Relaxed structures: Ag

Films of Ag with (0001) faces were cut to different thicknesses. Each has the bulk's composition, and bare surfaces. The in-plane lattice was held at the bulk's, and all atoms relaxed.

The (0001) surface of Ag (P63/mmc), 11.9 Å film, relaxed in PBE (ABINIT):
5
Lattice="2.9218 0 0 -1.4609 2.5303 0 0 0 22.5499" pbc="T T F"
Ag 0 0 6.451
Ag 0 1.687 8.865
Ag 0 0 11.275
Ag 1.461 0.843 13.685
Ag 0 0 16.099

The (0001) surface of Ag (P63/mmc), 16.7 Å film, relaxed in PBE (ABINIT):
7
Lattice="2.9218 0 0 -1.4609 2.5303 0 0 0 27.3249" pbc="T T F"
Ag 0 0 6.435
Ag 0 1.687 8.838
Ag 0 0 11.25
Ag 1.461 0.843 13.662
Ag 0 0 16.075
Ag 0 1.687 18.487
Ag 0 0 20.89
